Relaxed structures: La2FeAlO6

In La2FeAlO6 at 12 GPa, every La atom was replaced by Sc or Y. Each began in the structure of La2FeAlO6, and the atoms and the lattice relaxed at 12 GPa within its symmetry.

La2FeAlO6 (P4/mmm), at 12 GPa, spin-polarized, relaxed in PBE (GPAW):
{"group": "P4/mmm", "cell": {"a": 3.76, "c": 7.574}, "sites": [["Al", "1b", 0, 0, 0.5], ["Fe", "1a", 0, 0, 0], ["La", "2h", 0.5, 0.5, 0.2496], ["O", "2e", 0, 0.5, 0.5], ["O", "2f", 0, 0.5, 0], ["O", "2g", 0, 0, 0.254]]}

La2FeAlO6 (P4/mmm), at 12 GPa, spin-polarized, relaxed in revTPSS (VASP):
{"group": "P4/mmm", "cell": {"a": 3.733, "c": 7.511}, "sites": [["Al", "1b", 0, 0, 0.5], ["Fe", "1a", 0, 0, 0], ["La", "2h", 0.5, 0.5, 0.2492], ["O", "2e", 0, 0.5, 0.5], ["O", "2f", 0, 0.5, 0], ["O", "2g", 0, 0, 0.2539]]}

Sc2FeAlO6 (P4/mmm), at 12 GPa, spin-polarized, relaxed in PBE (GPAW):
{"group": "P4/mmm", "cell": {"a": 3.594, "c": 7.256}, "sites": [["Al", "1b", 0, 0, 0.5], ["Fe", "1a", 0, 0, 0], ["O", "2e", 0, 0.5, 0.5], ["O", "2f", 0, 0.5, 0], ["O", "2g", 0, 0, 0.2513], ["Sc", "2h", 0.5, 0.5, 0.2528]]}

Sc2FeAlO6 (P4/mmm), at 12 GPa, spin-polarized, relaxed in revTPSS (VASP):
{"group": "P4/mmm", "cell": {"a": 3.569, "c": 7.211}, "sites": [["Al", "1b", 0, 0, 0.5], ["Fe", "1a", 0, 0, 0], ["O", "2e", 0, 0.5, 0.5], ["O", "2f", 0, 0.5, 0], ["O", "2g", 0, 0, 0.2519], ["Sc", "2h", 0.5, 0.5, 0.2521]]}

Y2FeAlO6 (P4/mmm), at 12 GPa, spin-polarized, relaxed in PBE (GPAW):
{"group": "P4/mmm", "cell": {"a": 3.662, "c": 7.375}, "sites": [["Al", "1b", 0, 0, 0.5], ["Fe", "1a", 0, 0, 0], ["O", "2e", 0, 0.5, 0.5], ["O", "2f", 0, 0.5, 0], ["O", "2g", 0, 0, 0.2527], ["Y", "2h", 0.5, 0.5, 0.2497]]}

Y2FeAlO6 (P4/mmm), at 12 GPa, spin-polarized, relaxed in revTPSS (VASP):
{"group": "P4/mmm", "cell": {"a": 3.635, "c": 7.334}, "sites": [["Al", "1b", 0, 0, 0.5], ["Fe", "1a", 0, 0, 0], ["O", "2e", 0, 0.5, 0.5], ["O", "2f", 0, 0.5, 0], ["O", "2g", 0, 0, 0.2527], ["Y", "2h", 0.5, 0.5, 0.2495]]}
